Relaxed structures: MgZn3SSe3

In MgZn3SSe3, one Zn atom in 12 (site 5 of 6) was replaced by Al or Ga. All runs used one cell of 32 atoms, in which the atoms and the lattice relaxed.

MgZn3SSe3 (Pm), relaxed in LDA (VASP):
{"group": "Pm", "cell": {"a": 7.915, "b": 3.947, "c": 11.146, "beta": 90.07}, "sites": [["Mg", "1a", 0.495, 0, 0.508], ["Mg", "1b", 0.7545, 0.5, 0.7421], ["S", "1a", 0.2394, 0, 0.6307], ["S", "1a", 0.7585, 0, 0.6187], ["Se", "1a", 0.2502, 0, 0.1264], ["Se", "1a", 0.7503, 0, 0.1234], ["Se", "1b", 0.002, 0.5, 0.3784], ["Se", "1b", 0.0066, 0.5, 0.8782], ["Se", "1b", 0.4931, 0.5, 0.8727], ["Se", "1b", 0.5004, 0.5, 0.3702], ["Zn", "1a", 0.0027, 0, 0.0016], ["Zn", "1a", 0.0033, 0, 0.5055], ["Zn", "1a", 0.4971, 0, 0.999], ["Zn", "1b", 0.245, 0.5, 0.7449], ["Zn", "1b", 0.2486, 0.5, 0.2504], ["Zn", "1b", 0.7533, 0.5, 0.2498]]}

Al substituting for Zn (site 5 of 6) in MgZn3SSe3 (Pm), 1 in 12, relaxed in LDA (VASP):
32
Lattice="0 -7.9563 0 7.9372 0 0.0118 0.0167 3.9782 11.1915" pbc="T T T"
Zn 0.028 -3.978 0.009
Zn 3.962 -3.978 0.041
Se 1.98 -3.978 1.421
Se 5.974 -3.978 1.397
Se 1.983 0 1.416
Se 5.969 0 1.401
Zn 1.978 -5.944 2.826
Zn 5.989 -5.941 2.821
Zn 1.978 -2.013 2.826
Zn 5.989 -2.015 2.821
Se 0.017 -5.978 4.242
Se 3.977 -5.971 4.153
Se 0.017 -1.979 4.242
Se 3.977 -1.985 4.153
Zn 0.035 -3.978 5.645
Mg 3.935 -3.978 5.691
Zn 0.034 0 5.671
Mg 3.936 0 5.699
S 6.024 -3.978 6.93
S 6.018 0 6.95
S 1.906 -3.978 7.047
S 1.913 0 7.061
Zn 1.944 -1.997 8.286
Mg 6.009 -1.996 8.298
Zn 1.944 1.997 8.286
Mg 6.009 1.996 8.298
Se 0.072 -1.982 9.818
Se 3.913 -1.995 9.791
Se 0.072 1.982 9.818
Se 3.913 1.995 9.791
Zn 0.04 -3.978 11.157
Al 3.978 3.978 11.196

Ga substituting for Zn (site 5 of 6) in MgZn3SSe3 (Pm), 1 in 12, relaxed in LDA (VASP):
32
Lattice="0 -7.9321 0 7.9533 0 0.0122 0.0172 3.966 11.1917" pbc="T T T"
Zn 0.024 -3.966 0.014
Zn 3.957 -3.966 0.018
Se 1.985 -3.966 1.416
Se 5.972 -3.966 1.391
Se 1.94 0 1.46
Se 6.056 0 1.46
Zn 1.973 -5.929 2.827
Zn 6.016 -5.924 2.834
Zn 1.973 -2.003 2.827
Zn 6.016 -2.008 2.834
Se 3.984 -5.947 4.147
Se 3.984 -1.985 4.147
Se 0.024 -5.921 4.258
Se 0.024 -2.011 4.258
Zn 0.029 0 5.622
Zn 0.037 -3.966 5.702
Mg 3.948 -3.966 5.694
Mg 3.941 0 5.688
S 6.046 0 6.898
S 6.028 -3.966 6.955
S 1.887 0 7.021
S 1.922 -3.966 7.076
Zn 1.942 -1.963 8.307
Mg 6.022 -1.96 8.293
Zn 1.942 1.963 8.307
Mg 6.022 1.96 8.293
Se 3.921 -1.911 9.725
Se 3.921 1.911 9.725
Se 0.063 -1.98 9.823
Se 0.063 1.98 9.823
Zn 0.051 -3.966 11.189
Ga 3.999 -3.966 11.186
